Relaxed structures: YScSi2O7

In YScSi2O7, one Si atom in 6 was replaced by Al or Ga. All runs used one cell of 33 atoms, in which the atoms and the lattice relaxed.

Ga substituting for Si in YScSi2O7 (C2), 1 in 6, spin-polarized, relaxed in r2SCAN:
33
Lattice="3.5149 4.5337 -4.6363 6.1113 0.7219 4.652 0.8528 -6.0792 -4.6579" pbc="T T T"
Ga 3.703 -2.431 -7.496
O 5.073 -1.513 -6.688
Si 5.637 0.011 -6.541
O 3.17 -3.115 -5.84
O 4.602 0.992 -5.759
O 6.961 -0.301 -5.65
Y 6.98 -2.325 -4.728
Sc 2.781 0.895 -4.693
O 3.735 2.395 -3.768
O 5.029 -2.788 -3.676
O 8.5 -0.865 -3.705
O 3.093 -0.945 -3.627
O 2.526 -3.917 -3.352
O 6.677 1.513 -3.307
Si 4.298 -1.64 -2.761
O 5.493 -0.588 -2.433
Si 6.194 0.802 -1.925
O 3.789 -2.213 -1.339
O 7.877 3.051 -1.282
O 6.645 -3.492 -1.031
O 7.448 0.331 -0.98
O 1.939 0.425 -0.992
O 5.183 1.708 -1.013
Sc 4.767 -3.634 0.003
Y 2.101 -1.628 -0.031
Y 7.571 -1.614 0.113
Sc 3.375 1.589 0.085
O 5.625 -1.971 1.018
O 3.663 -0.179 1.087
O 7.272 2.341 1.366
Si 4.867 -0.867 1.946
O 6.044 0.226 2.295
Si 6.773 1.625 2.742

Ga substituting for Si in YScSi2O7 (C2), 1 in 6, spin-polarized, relaxed in PBEsol:
33
Lattice="3.5088 4.5334 -4.6406 6.0746 0.7305 4.6449 0.8453 -6.0718 -4.6599" pbc="T T T"
Ga 3.69 -2.437 -7.422
O 5.105 -1.513 -6.676
Si 5.632 0.032 -6.542
O 3.094 -3.158 -5.847
O 4.583 1.003 -5.748
O 6.961 -0.282 -5.645
Y 6.936 -2.307 -4.752
Sc 2.777 0.897 -4.688
O 3.714 2.395 -3.759
O 5.019 -2.78 -3.683
O 8.47 -0.864 -3.707
O 3.071 -0.929 -3.633
O 2.52 -3.888 -3.354
O 6.665 1.528 -3.319
Si 4.271 -1.639 -2.765
O 5.467 -0.574 -2.424
Si 6.168 0.827 -1.928
O 3.761 -2.222 -1.337
O 7.831 3.051 -1.304
O 6.587 -3.478 -1.032
O 1.928 0.377 -0.99
O 7.428 0.355 -0.984
O 5.153 1.747 -1.025
Sc 4.766 -3.626 0.01
Y 2.077 -1.623 -0.032
Sc 3.326 1.618 0.04
Y 7.558 -1.607 0.057
O 5.611 -1.961 0.995
O 3.617 -0.173 1.049
O 7.222 2.33 1.328
Si 4.827 -0.856 1.914
O 5.988 0.249 2.282
Si 6.741 1.642 2.743
